Relaxed structures: LiAuSb

The Li and Au atoms of LiAuSb were arranged in different patterns on the sites that they share. All patterns used one cell of 12 atoms with 8 of these sites, and the atoms and the lattice relaxed.

LiAuSb (P42/mmc), relaxed in LDA:
{"group": "P4_2/mmc", "cell": {"a": 4.357, "c": 6.637}, "sites": [["Au", "2f", 0.5, 0.5, 0.25], ["Li", "2e", 0, 0, 0.25], ["Sb", "2d", 0, 0.5, 0.5]]}

LiAuSb (P4/nmm), relaxed in LDA:
{"group": "P4/nmm", "origin": 2, "cell": {"a": 4.581, "c": 6.013}, "sites": [["Au", "2b", 0.25, 0.75, 0.5], ["Li", "2a", 0.25, 0.75, 0], ["Sb", "2c", 0.25, 0.25, 0.747]]}
